Relaxed structures: AlIn5PAs5

In AlIn5PAs5, every P atom was replaced by N or Sb. Each began in the structure of AlIn5PAs5, and the atoms and the lattice relaxed within its symmetry.

AlIn5NAs5 (Pm), unstable to distortion according to a learned potential, relaxed in PBEsol (Quantum ESPRESSO):
{"group": "Pm", "cell": {"a": 7.154, "b": 4.058, "c": 10.122, "beta": 90.83}, "sites": [["Al", "1a", 0.3786, 0, 0.9413], ["As", "1a", 0.02, 0, 0.992], ["As", "1a", 0.3556, 0, 0.6998], ["As", "1a", 0.654, 0, 0.3084], ["As", "1b", 0.1769, 0.5, 0.3463], ["As", "1b", 0.8269, 0.5, 0.6695], ["In", "1a", 0.0011, 0, 0.2479], ["In", "1a", 0.6594, 0, 0.5647], ["In", "1b", 0.1749, 0.5, 0.6066], ["In", "1b", 0.4818, 0.5, 0.2058], ["In", "1b", 0.7895, 0.5, 0.9295], ["N", "1b", 0.4813, 0.5, 0.9881]]}

AlIn5SbAs5 (Pm), relaxed in PBEsol (Quantum ESPRESSO):
{"group": "Pm", "cell": {"a": 7.463, "b": 4.314, "c": 10.542, "beta": 90.12}, "sites": [["Al", "1a", 0.3191, 0, 0.0923], ["As", "1a", 0.013, 0, 0.003], ["As", "1a", 0.3298, 0, 0.3268], ["As", "1a", 0.6695, 0, 0.6637], ["As", "1b", 0.1667, 0.5, 0.6637], ["As", "1b", 0.834, 0.5, 0.3343], ["In", "1a", 0.0039, 0, 0.7505], ["In", "1a", 0.6647, 0, 0.4127], ["In", "1b", 0.1667, 0.5, 0.4147], ["In", "1b", 0.5001, 0.5, 0.7438], ["In", "1b", 0.8453, 0.5, 0.0859], ["Sb", "1b", 0.4872, 0.5, 0.0086]]}
